Relaxed structures: CoFe

In CoFe, every Fe atom was replaced by Al or Mn. Each began in the structure of CoFe, and the atoms and the lattice relaxed within its symmetry.

CoAl (P-3m1), spin-polarized, relaxed in PBEsol (Quantum ESPRESSO):
{"group": "P-3m1", "cell": {"a": 2.683, "c": 7.982}, "sites": [["Al", "2d", "1/3", "2/3", 0.8524], ["Co", "2d", "1/3", "2/3", 0.3843]]}

CoMn (P-3m1), spin-polarized, relaxed in PBEsol (Quantum ESPRESSO):
{"group": "P-3m1", "cell": {"a": 2.451, "c": 7.836}, "sites": [["Co", "2d", "1/3", "2/3", 0.3746], ["Mn", "2d", "1/3", "2/3", 0.8765]]}

CoAl (P-3m1), held on the lattice of CoFe, spin-polarized, relaxed in PBEsol (Quantum ESPRESSO):
{"group": "P-3m1", "cell": {"a": 2.445, "c": 7.851}, "sites": [["Al", "2d", "1/3", "2/3", 0.1418], ["Co", "2d", "1/3", "2/3", 0.619]]}
